Computed properties of TiMoAgAl (Pmmm)

TiMoAgAl was built from TiMoAuAl (Pmmm) by replacing Au by Ag.

How was it computed?
Structure relaxed by r2SCAN in our DFT code. Relaxed separately: PBEsol (our DFT code).

Computing times, on virtual CPUs of a shared Intel Xeon server
Method | k-points | One run
r2SCAN (our DFT code) | 11×9×9 | 58 s on 1 CPU
PBEsol (our DFT code) | 11×9×9 | 45 s on 1 CPU
rSCAN (GPAW) | 11×9×9 | not given
HSE06 (our DFT code) | 9×7×7 | 62 s on 2 CPUs
One run is the wall time to compute the 4-atom cell from scratch, at fixed geometry with those k-points, plus any analysis of its bands, orbitals and charges, which differs between methods.

The plasma energy is the unscreened one, from the bands' slopes on the Fermi surface, which was sampled on a fine grid of its own, and not on the k-mesh. It is not the plasmon's energy, which is shifted by transitions between bands. Among metals that have been measured, Drude fits to optical data mostly come within 10% of such values for simple and noble metals. They are up to about 40% lower for transition metals and their compounds, and lower still for strongly correlated ones. The mean over directions is a root mean square. The resistivity is only the part that phonons cause in a perfect, ordered crystal, by the Boltzmann equation with harmonic phonons and no thermal expansion. In tests, half of 74 compounds measured 1.1 to 2 times r2SCAN's value, or 1.2 to 2.1 times PBEsol's, in part from their defects. A quarter measured more, carbides often several times as much, and a few about a third less than was computed. The mean over directions is the inverse of the mean conductivity, and is near a polycrystal's value.

What does the calculation predict?
Property | Method and value
Formation energy (eV/atom) | r2SCAN gives −0.143, PBEsol gives −0.163
Volume per atom (Å³) | r2SCAN gives 15.63, PBEsol gives 15.34
Resistivity from phonons at 300 K (mean over directions), in μΩ cm | r2SCAN gives 21.1, PBEsol gives 21.4
Drude plasma energy (mean over directions), in eV | r2SCAN gives 3.63, PBEsol gives 3.62

It has no band gap in r2SCAN, and the states at the Fermi level are mainly Mo d and Ti d. It has none in HSE06 either.

What is known of its stability?
At 0 K, r2SCAN finds no imaginary vibration in a supercell of 144 atoms.

Where are the atoms?
The crystal is orthorhombic (Pmmm). Its primitive cell in extended XYZ format, in Å:
4
Lattice="3.3717 0 0 0 4.1256 0 0 0 4.4959" pbc="T T T"
Al 0 2.063 2.248
Ti 0 0 0
Mo 1.686 2.063 0
Ag 1.686 0 2.248